Relaxed structures: LuCu6Al6

In LuCu6Al6, every Lu atom was replaced by Sc, Y or Tb. Each began in the structure of LuCu6Al6, and the atoms and the lattice relaxed within its symmetry.

YCu6Al6 (Immm), relaxed in PBE (VASP):
{"group": "Immm", "cell": {"a": 5.072, "b": 8.613, "c": 8.747}, "sites": [["Al", "4g", 0, 0.3464, 0], ["Al", "4i", 0, 0, 0.3485], ["Al", "4j", 0, 0.5, 0.2993], ["Cu", "4h", 0, 0.2693, 0.5], ["Cu", "8k", 0.25, 0.25, 0.25], ["Y", "2a", 0, 0, 0]]}
